Relaxed structures: KLaRu2O6

Biaxial strain was applied to KLaRu2O6 in the (001) plane. Positive strain is tensile. Indices refer to the conventional cell of the ordered crystal (Amm2). The atoms and the rest of the lattice relaxed, so that the only stress is the imposed one.

KLaRu2O6 (Amm2), +1.2% biaxial strain in the (001) plane, relaxed in PBEsol:
{"group": "Amm2", "cell": {"a": 7.442, "b": 3.256, "c": 10.018}, "sites": [["K", "2b", 0.5, 0, 0.2488], ["La", "2a", 0, 0, 0.7485], ["O", "2a", 0, 0, 0.0595], ["O", "2b", 0.5, 0, 0.9613], ["O", "4c", 0.1941, 0, 0.3774], ["O", "4c", 0.2767, 0, 0.6175], ["Ru", "4c", 0.2545, 0, 0.9961]]}

KLaRu2O6 (Amm2), +2.4% biaxial strain in the (001) plane, relaxed in PBEsol:
{"group": "Amm2", "cell": {"a": 7.531, "b": 3.294, "c": 9.9}, "sites": [["K", "2b", 0.5, 0, 0.2494], ["La", "2a", 0, 0, 0.7482], ["O", "2a", 0, 0, 0.0578], ["O", "2b", 0.5, 0, 0.9623], ["O", "4c", 0.195, 0, 0.3771], ["O", "4c", 0.2756, 0, 0.6178], ["Ru", "4c", 0.255, 0, 0.9962]]}

KLaRu2O6 (Amm2), +3.6% biaxial strain in the (001) plane, relaxed in PBEsol:
{"group": "Amm2", "cell": {"a": 7.619, "b": 3.333, "c": 9.784}, "sites": [["K", "2b", 0.5, 0, 0.2503], ["La", "2a", 0, 0, 0.7478], ["O", "2a", 0, 0, 0.0557], ["O", "2b", 0.5, 0, 0.9636], ["O", "4c", 0.1959, 0, 0.3767], ["O", "4c", 0.2745, 0, 0.6183], ["Ru", "4c", 0.2554, 0, 0.9963]]}

KLaRu2O6 (Amm2), +3.6% biaxial strain in the (001) plane, other dimensions held, relaxed in PBEsol:
{"group": "Amm2", "cell": {"a": 7.619, "b": 3.333, "c": 10.144}, "sites": [["K", "2b", 0.5, 0, 0.2495], ["La", "2a", 0, 0, 0.7456], ["O", "2a", 0, 0, 0.0593], ["O", "2b", 0.5, 0, 0.9645], ["O", "4c", 0.1947, 0, 0.3788], ["O", "4c", 0.2724, 0, 0.6155], ["Ru", "4c", 0.2548, 0, 0.9962]]}
